Relaxed structures: InGaSbAs

Superlattices of InGaSbAs and InAlSbAs were built with (11-20) interfaces. Each has n planes of Ga and then n of Al, and n was varied. Indices refer to the conventional cell of the ordered crystal (R3m). Each stands free: its atoms and lattice relaxed, so the two kinds of layer share one in-plane lattice. The two pure crystals are given unstrained, in the same structure.

In2AlGaSb2As2 (Pm), 1 + 1 superlattice, relaxed in PBEsol (VASP):
{"group": "Pm", "cell": {"a": 7.472, "b": 4.329, "c": 7.49, "beta": 109.34}, "sites": [["Al", "1a", 0.9833, 0, 0.9945], ["As", "1a", 0.6359, 0, 0.878], ["As", "1b", 0.6398, 0.5, 0.3797], ["Ga", "1b", 0.988, 0.5, 0.4967], ["In", "1a", 0.5134, 0, 0.5036], ["In", "1b", 0.5133, 0.5, 0.0051], ["Sb", "1a", 0.1131, 0, 0.3715], ["Sb", "1b", 0.1132, 0.5, 0.8709]]}
